Relaxed structures: CeN

Biaxial strain was applied to CeN in the (111) plane. Positive strain is tensile. The atoms and the rest of the lattice relaxed, so that the only stress is the imposed one.

CeN (Fm-3m), relaxed in LAK (VASP):
{"group": "Fm-3m", "cell": {"a": 5.103}, "sites": [["Ce", "4a", 0, 0, 0], ["N", "4b", 0, 0, 0.5]]}

CeN (Fm-3m), -1% biaxial strain in the (111) plane, relaxed in r2SCAN (VASP):
{"group": "R-3m", "cell": {"a": 3.525, "c": 8.796}, "sites": [["Ce", "3a", 0, 0, 0], ["N", "3b", 0, 0, 0.5]]}

CeN (Fm-3m), -1% biaxial strain in the (111) plane, relaxed in PBEsol (VASP):
{"group": "R-3m", "cell": {"a": 3.492, "c": 8.724}, "sites": [["Ce", "3a", 0, 0, 0], ["N", "3b", 0, 0, 0.5]]}

CeN (Fm-3m), -1% biaxial strain in the (111) plane, relaxed in LAK (VASP):
{"group": "R-3m", "cell": {"a": 3.572, "c": 8.906}, "sites": [["Ce", "3a", 0, 0, 0], ["N", "3b", 0, 0, 0.5]]}

CeN (Fm-3m), -0.5% biaxial strain in the (111) plane, relaxed in r2SCAN (VASP):
{"group": "R-3m", "cell": {"a": 3.543, "c": 8.759}, "sites": [["Ce", "3a", 0, 0, 0], ["N", "3b", 0, 0, 0.5]]}

CeN (Fm-3m), -0.5% biaxial strain in the (111) plane, relaxed in PBEsol (VASP):
{"group": "R-3m", "cell": {"a": 3.51, "c": 8.682}, "sites": [["Ce", "3a", 0, 0, 0], ["N", "3b", 0, 0, 0.5]]}

CeN (Fm-3m), -0.5% biaxial strain in the (111) plane, relaxed in LAK (VASP):
{"group": "R-3m", "cell": {"a": 3.59, "c": 8.872}, "sites": [["Ce", "3a", 0, 0, 0], ["N", "3b", 0, 0, 0.5]]}

CeN (Fm-3m), +0.5% biaxial strain in the (111) plane, relaxed in r2SCAN (VASP):
{"group": "R-3m", "cell": {"a": 3.579, "c": 8.687}, "sites": [["Ce", "3a", 0, 0, 0], ["N", "3b", 0, 0, 0.5]]}

CeN (Fm-3m), +0.5% biaxial strain in the (111) plane, relaxed in PBEsol (VASP):
{"group": "R-3m", "cell": {"a": 3.545, "c": 8.6}, "sites": [["Ce", "3a", 0, 0, 0], ["N", "3b", 0, 0, 0.5]]}

CeN (Fm-3m), +0.5% biaxial strain in the (111) plane, relaxed in LAK (VASP):
{"group": "R-3m", "cell": {"a": 3.626, "c": 8.807}, "sites": [["Ce", "3a", 0, 0, 0], ["N", "3b", 0, 0, 0.5]]}

CeN (Fm-3m), +1% biaxial strain in the (111) plane, relaxed in r2SCAN (VASP):
{"group": "R-3m", "cell": {"a": 3.596, "c": 8.651}, "sites": [["Ce", "3a", 0, 0, 0], ["N", "3b", 0, 0, 0.5]]}

CeN (Fm-3m), +1% biaxial strain in the (111) plane, relaxed in PBEsol (VASP):
{"group": "R-3m", "cell": {"a": 3.563, "c": 8.559}, "sites": [["Ce", "3a", 0, 0, 0], ["N", "3b", 0, 0, 0.5]]}

CeN (Fm-3m), +1% biaxial strain in the (111) plane, relaxed in LAK (VASP):
{"group": "R-3m", "cell": {"a": 3.644, "c": 8.775}, "sites": [["Ce", "3a", 0, 0, 0], ["N", "3b", 0, 0, 0.5]]}

CeN (Fm-3m), +1% biaxial strain in the (111) plane, other dimensions held, relaxed in r2SCAN (VASP):
{"group": "R-3m", "cell": {"a": 3.596, "c": 8.722}, "sites": [["Ce", "3a", 0, 0, 0], ["N", "3b", 0, 0, 0.5]]}

CeN (Fm-3m), +1% biaxial strain in the (111) plane, other dimensions held, relaxed in PBEsol (VASP):
{"group": "R-3m", "cell": {"a": 3.563, "c": 8.64}, "sites": [["Ce", "3a", 0, 0, 0], ["N", "3b", 0, 0, 0.5]]}

CeN (Fm-3m), +1% biaxial strain in the (111) plane, other dimensions held, relaxed in LAK (VASP):
{"group": "R-3m", "cell": {"a": 3.644, "c": 8.838}, "sites": [["Ce", "3a", 0, 0, 0], ["N", "3b", 0, 0, 0.5]]}
